Relaxed structures: Ti3Ru2Fe

Hydrostatic pressure was applied to Ti3Ru2Fe. The atoms and the lattice relaxed at each pressure.

Ti3Ru2Fe (P4/mmm), relaxed in PBEsol (GPAW):
{"group": "P4/mmm", "cell": {"a": 3.011, "c": 9.015}, "sites": [["Fe", "1d", 0.5, 0.5, 0.5], ["Ru", "2h", 0.5, 0.5, 0.1703], ["Ti", "1a", 0, 0, 0], ["Ti", "2g", 0, 0, 0.3397]]}

Ti3Ru2Fe (P4/mmm), at 3 GPa, relaxed in r2SCAN (VASP):
{"group": "P4/mmm", "cell": {"a": 3.02, "c": 9.04}, "sites": [["Fe", "1d", 0.5, 0.5, 0.5], ["Ru", "2h", 0.5, 0.5, 0.1704], ["Ti", "1a", 0, 0, 0], ["Ti", "2g", 0, 0, 0.3398]]}

Ti3Ru2Fe (P4/mmm), at 3 GPa, relaxed in PBEsol (GPAW):
{"group": "P4/mmm", "cell": {"a": 2.998, "c": 8.976}, "sites": [["Fe", "1d", 0.5, 0.5, 0.5], ["Ru", "2h", 0.5, 0.5, 0.1703], ["Ti", "1a", 0, 0, 0], ["Ti", "2g", 0, 0, 0.3399]]}

Ti3Ru2Fe (P4/mmm), at 6 GPa, relaxed in r2SCAN (VASP):
{"group": "P4/mmm", "cell": {"a": 3.007, "c": 9.002}, "sites": [["Fe", "1d", 0.5, 0.5, 0.5], ["Ru", "2h", 0.5, 0.5, 0.1705], ["Ti", "1a", 0, 0, 0], ["Ti", "2g", 0, 0, 0.34]]}

Ti3Ru2Fe (P4/mmm), at 6 GPa, relaxed in PBEsol (GPAW):
{"group": "P4/mmm", "cell": {"a": 2.986, "c": 8.939}, "sites": [["Fe", "1d", 0.5, 0.5, 0.5], ["Ru", "2h", 0.5, 0.5, 0.1704], ["Ti", "1a", 0, 0, 0], ["Ti", "2g", 0, 0, 0.3401]]}

Ti3Ru2Fe (P4/mmm), at 12 GPa, relaxed in r2SCAN (VASP):
{"group": "P4/mmm", "cell": {"a": 2.984, "c": 8.932}, "sites": [["Fe", "1d", 0.5, 0.5, 0.5], ["Ru", "2h", 0.5, 0.5, 0.1706], ["Ti", "1a", 0, 0, 0], ["Ti", "2g", 0, 0, 0.3403]]}
